Relaxed structures: GaAl3N4

Biaxial strain was applied to GaAl3N4 in the (010) plane. Positive strain is tensile. Indices refer to the conventional cell of the ordered crystal (Pm). On the hexagonal axes of the simpler crystal in which Al and Ga aren't told apart, (010) is of the type {11-20}. The atoms and the rest of the lattice relaxed, so that the only stress is the imposed one.

GaAl3N4 (Pm), -2% biaxial strain in the (010) plane, relaxed in PBEsol:
{"group": "Pm", "cell": {"a": 4.943, "b": 3.175, "c": 5.31, "beta": 90.04}, "sites": [["Al", "1a", 0.4976, 0, 0.1694], ["Al", "1b", 0.4977, 0.5, 0.6661], ["Al", "1b", 0.9984, 0.5, 0.3315], ["Ga", "1a", 0.9993, 0, 0.8326], ["N", "1a", 0.3913, 0, 0.8301], ["N", "1a", 0.879, 0, 0.1776], ["N", "1b", 0.3796, 0.5, 0.3291], ["N", "1b", 0.8771, 0.5, 0.6635]]}

GaAl3N4 (Pm), -2% biaxial strain in the (010) plane, relaxed in r2SCAN:
{"group": "Pm", "cell": {"a": 4.937, "b": 3.167, "c": 5.302, "beta": 90.04}, "sites": [["Al", "1a", 0.4978, 0, 0.1694], ["Al", "1b", 0.498, 0.5, 0.666], ["Al", "1b", 0.9985, 0.5, 0.3316], ["Ga", "1a", 0.9993, 0, 0.8326], ["N", "1a", 0.3916, 0, 0.8303], ["N", "1a", 0.8787, 0, 0.1778], ["N", "1b", 0.3793, 0.5, 0.3294], ["N", "1b", 0.8767, 0.5, 0.6628]]}

GaAl3N4 (Pm), -1% biaxial strain in the (010) plane, relaxed in PBEsol:
{"group": "Pm", "cell": {"a": 4.993, "b": 3.151, "c": 5.364, "beta": 90.04}, "sites": [["Al", "1a", 0.4985, 0, 0.1688], ["Al", "1b", 0.4987, 0.5, 0.6656], ["Al", "1b", 0.9993, 0.5, 0.3321], ["Ga", "1a", 0.0003, 0, 0.8332], ["N", "1a", 0.3902, 0, 0.832], ["N", "1a", 0.8781, 0, 0.1755], ["N", "1b", 0.3787, 0.5, 0.3311], ["N", "1b", 0.8762, 0.5, 0.6615]]}

GaAl3N4 (Pm), -1% biaxial strain in the (010) plane, relaxed in r2SCAN:
{"group": "Pm", "cell": {"a": 4.988, "b": 3.145, "c": 5.356, "beta": 90.04}, "sites": [["Al", "1a", 0.4987, 0, 0.1689], ["Al", "1b", 0.499, 0.5, 0.6655], ["Al", "1b", 0.9994, 0.5, 0.3322], ["Ga", "1a", 0.0002, 0, 0.8333], ["N", "1a", 0.3906, 0, 0.8321], ["N", "1a", 0.8778, 0, 0.1759], ["N", "1b", 0.3785, 0.5, 0.3313], ["N", "1b", 0.8758, 0.5, 0.6609]]}

GaAl3N4 (Pm), +1% biaxial strain in the (010) plane, relaxed in PBEsol:
{"group": "Pm", "cell": {"a": 5.094, "b": 3.112, "c": 5.472, "beta": 90.04}, "sites": [["Al", "1a", 0.5, 0, 0.1679], ["Al", "1b", 0.0009, 0.5, 0.3331], ["Al", "1b", 0.5003, 0.5, 0.6648], ["Ga", "1a", 0.0017, 0, 0.8343], ["N", "1a", 0.3885, 0, 0.8351], ["N", "1a", 0.8766, 0, 0.1721], ["N", "1b", 0.3774, 0.5, 0.3343], ["N", "1b", 0.8747, 0.5, 0.6583]]}

GaAl3N4 (Pm), +1% biaxial strain in the (010) plane, relaxed in r2SCAN:
{"group": "Pm", "cell": {"a": 5.089, "b": 3.107, "c": 5.465, "beta": 90.04}, "sites": [["Al", "1a", 0.5001, 0, 0.168], ["Al", "1b", 0.0008, 0.5, 0.3332], ["Al", "1b", 0.5004, 0.5, 0.6648], ["Ga", "1a", 0.0016, 0, 0.8343], ["N", "1a", 0.3891, 0, 0.8351], ["N", "1a", 0.8764, 0, 0.1726], ["N", "1b", 0.3772, 0.5, 0.3343], ["N", "1b", 0.8744, 0.5, 0.6579]]}

GaAl3N4 (Pm), +2% biaxial strain in the (010) plane, relaxed in PBEsol:
{"group": "Pm", "cell": {"a": 5.144, "b": 3.095, "c": 5.526, "beta": 90.04}, "sites": [["Al", "1a", 0.5006, 0, 0.1675], ["Al", "1b", 0.0014, 0.5, 0.3335], ["Al", "1b", 0.5009, 0.5, 0.6645], ["Ga", "1a", 0.0023, 0, 0.8347], ["N", "1a", 0.3878, 0, 0.8364], ["N", "1a", 0.876, 0, 0.1708], ["N", "1b", 0.3769, 0.5, 0.3356], ["N", "1b", 0.8741, 0.5, 0.657]]}

GaAl3N4 (Pm), +2% biaxial strain in the (010) plane, relaxed in r2SCAN:
{"group": "Pm", "cell": {"a": 5.139, "b": 3.092, "c": 5.519, "beta": 90.04}, "sites": [["Al", "1a", 0.5006, 0, 0.1676], ["Al", "1b", 0.0013, 0.5, 0.3335], ["Al", "1b", 0.501, 0.5, 0.6645], ["Ga", "1a", 0.0021, 0, 0.8347], ["N", "1a", 0.3885, 0, 0.8362], ["N", "1a", 0.8758, 0, 0.1714], ["N", "1b", 0.3767, 0.5, 0.3355], ["N", "1b", 0.8739, 0.5, 0.6567]]}

GaAl3N4 (Pm), +2% biaxial strain in the (010) plane, other dimensions held, relaxed in PBEsol:
{"group": "Pm", "cell": {"a": 5.144, "b": 3.13, "c": 5.526, "beta": 90.04}, "sites": [["Al", "1a", 0.5002, 0, 0.1678], ["Al", "1b", 0.001, 0.5, 0.3332], ["Al", "1b", 0.5005, 0.5, 0.6648], ["Ga", "1a", 0.0017, 0, 0.8343], ["N", "1a", 0.3883, 0, 0.8354], ["N", "1a", 0.8765, 0, 0.1718], ["N", "1b", 0.3773, 0.5, 0.3346], ["N", "1b", 0.8745, 0.5, 0.658]]}

GaAl3N4 (Pm), +2% biaxial strain in the (010) plane, other dimensions held, relaxed in r2SCAN:
{"group": "Pm", "cell": {"a": 5.139, "b": 3.125, "c": 5.519, "beta": 90.04}, "sites": [["Al", "1a", 0.5002, 0, 0.1679], ["Al", "1b", 0.0009, 0.5, 0.3333], ["Al", "1b", 0.5007, 0.5, 0.6648], ["Ga", "1a", 0.0016, 0, 0.8343], ["N", "1a", 0.3889, 0, 0.8353], ["N", "1a", 0.8763, 0, 0.1724], ["N", "1b", 0.3771, 0.5, 0.3346], ["N", "1b", 0.8743, 0.5, 0.6576]]}
